Ca3Pt2Au (Cmmm)

The starting structure is a calculated one from the Alexandria database (agm005707107).

How was it computed?
Structure relaxed by r2SCAN in the program VASP. Relaxed separately: PBEsol (VASP) and the machine-learned potential MACE-MPA-0.

Computing times, on virtual CPUs of a shared Intel Xeon server
Method | k-points | One run
r2SCAN (VASP) | 8×8×10 | not given
r2SCAN (GPAW) | 8×8×10 | 12 min on 8 CPUs
PBEsol (VASP) | 8×8×10 | not given
MACE-MPA-0 | n/a | under 1 s on 1 CPU
One run is the wall time to compute the 6-atom cell from scratch, at fixed geometry with those k-points, plus any analysis of its bands, orbitals and charges, which differs between methods.

The density of states is a broadened average over interpolated bands, and can be 20% or more from the value at the Fermi level itself. The k-mesh alone can make changes of about 3% in the density of states, so its trend here is hardly resolved.

Where are the atoms?
data_Ca3Pt2Au
_symmetry_space_group_name_H-M 'Cmmm'
_symmetry_Int_Tables_number 65
_cell_length_a 4.966
_cell_length_b 14.839
_cell_length_c 3.553
_cell_angle_alpha 90
_cell_angle_beta 90
_cell_angle_gamma 90
loop_
_atom_site_label
_atom_site_fract_x
_atom_site_fract_y
_atom_site_fract_z
Ca1 0 0 0
Ca2 0 0.3276 0
Pt1 0 0.1638 0.5
Au1 0 0.5 0.5

What does the calculation predict?
Property | Method and value
Formation energy (eV/atom) | r2SCAN gives −0.910, PBEsol gives −0.790, MACE-MPA-0 gives −0.858
Volume per atom (Å³) | r2SCAN gives 21.82, PBEsol gives 21.10, MACE-MPA-0 gives 22.06
Bulk modulus (GPa) | PBEsol gives 72, MACE-MPA-0 gives 64
Density of states at E_F (states/eV per atom) | r2SCAN gives 0.30, PBEsol gives 0.31
Shear modulus (GPa) | PBEsol gives 32, MACE-MPA-0 gives 25
Debye temperature from elasticity (K) | PBEsol gives 223, MACE-MPA-0 gives 199
Highest phonon at Γ (cm⁻¹) | PBEsol gives 214, MACE-MPA-0 gives 192

It has no band gap in r2SCAN.

What is known of its stability?
At 0 K, PBEsol finds no imaginary vibration at the zone centre.